Relaxed structures: NaI

One point defect at a time was put into NaI: Na vacancy; I vacancy; I interstitial. The perfect cell has 32 atoms. Its lattice was held, and the atoms relaxed.

A neutral Na vacancy in NaI (Fm-3m), 32-atom cell, relaxed in PBEsol (GPAW):
{"group": "Im-3m", "cell": {"a": 12.81}, "sites": [["I", "8c", 0.25, 0.25, 0.25], ["I", "12d", 0, 0.25, 0.5], ["I", "12e", 0, 0, 0.2545], ["Na", "6b", 0, 0, 0.5], ["Na", "24h", 0, 0.2473, 0.2473]]}

A neutral I vacancy in NaI (Fm-3m), 32-atom cell, spin-polarized, relaxed in PBEsol (GPAW):
{"group": "Im-3m", "cell": {"a": 12.81}, "sites": [["I", "6b", 0, 0, 0.5], ["I", "24h", 0, 0.2493, 0.2493], ["Na", "8c", 0.25, 0.25, 0.25], ["Na", "12d", 0, 0.25, 0.5], ["Na", "12e", 0, 0, 0.2444]]}

A neutral I interstitial in NaI (Fm-3m), 32-atom cell, spin-polarized, relaxed in PBEsol (GPAW):
{"group": "R3m", "cell": {"a": 18.116, "c": 11.093}, "sites": [["I", "3a", 0, 0, 0.105], ["I", "3a", 0, 0, 0.3787], ["I", "9b", 0.0904, 0.1807, 0.894], ["I", "9b", 0.1669, 0.3337, 0.5772], ["I", "9b", 0.1794, 0.0897, 0.594], ["I", "18c", 0.0002, 0.2472, 0.2445], ["Na", "3a", 0, 0, 0.7454], ["Na", "9b", 0.0915, 0.1829, 0.4213], ["Na", "9b", 0.1668, 0.3336, 0.0777], ["Na", "9b", 0.1836, 0.0918, 0.0691], ["Na", "18c", 0.0001, 0.2555, 0.7439]]}
